Relaxed structures: CdCl2

Sheets with different numbers of (0001) layers were taken from layered CdCl2, stacked as in the bulk. Each sheet stands free in vacuum, and its atoms and in-plane lattice relaxed.

A sheet of CdCl2 (R-3m), 4 layers, relaxed in r2SCAN+D3(BJ) (VASP):
12
Lattice="3.8333 0 0 -1.9166 3.3197 0 0 0 33.3022" pbc="T T F"
Cl 1.917 1.107 6.398
Cd 0 0 7.849
Cl 0 2.213 9.292
Cl 0 0 12.276
Cd 0 2.213 13.719
Cl 1.917 1.107 15.162
Cl 0 2.213 18.14
Cd 1.917 1.107 19.583
Cl 0 0 21.026
Cl 1.917 1.107 24.01
Cd 0 0 25.454
Cl 0 2.213 26.904

A sheet of CdCl2 (R-3m), 4 layers, relaxed in rev-vdW-DF2 (VASP):
12
Lattice="3.8465 0 0 -1.9233 3.3312 0 0 0 33.3022" pbc="T T F"
Cl 1.923 1.11 6.383
Cd 0 0 7.843
Cl 0 2.221 9.299
Cl 0 0 12.262
Cd 0 2.221 13.718
Cl 1.923 1.11 15.174
Cl 0 2.221 18.128
Cd 1.923 1.11 19.584
Cl 0 0 21.041
Cl 1.923 1.11 24.003
Cd 0 0 25.459
Cl 0 2.221 26.919
